Relaxed structures: W4Ag3

In W4Ag3, every Ag atom was replaced by Ni, Cu or Pt. Each began in the structure of W4Ag3, and the atoms and the lattice relaxed within its symmetry.

W4Ag3 (Fmm2), unstable to distortion according to a learned potential, relaxed in PBE:
{"group": "Fmm2", "cell": {"a": 3.174, "b": 4.46, "c": 33.063}, "sites": [["Ag", "4a", 0, 0, 0.1454], ["Ag", "4a", 0, 0, 0.4264], ["Ag", "4a", 0, 0, 0.5719], ["W", "4a", 0, 0, 0.2855], ["W", "4a", 0, 0, 0.7184], ["W", "4a", 0, 0, 0.853], ["W", "4a", 0, 0, 0.9994]]}

W4Pt3 (Fmm2), held on the lattice of W4Ag3, relaxed in PBE:
{"group": "Fmm2", "cell": {"a": 3.174, "b": 4.46, "c": 33.062}, "sites": [["Pt", "4a", 0, 0, 0.1481], ["Pt", "4a", 0, 0, 0.4274], ["Pt", "4a", 0, 0, 0.5661], ["W", "4a", 0, 0, 0.2867], ["W", "4a", 0, 0, 0.7155], ["W", "4a", 0, 0, 0.8573], ["W", "4a", 0, 0, 0.9989]]}
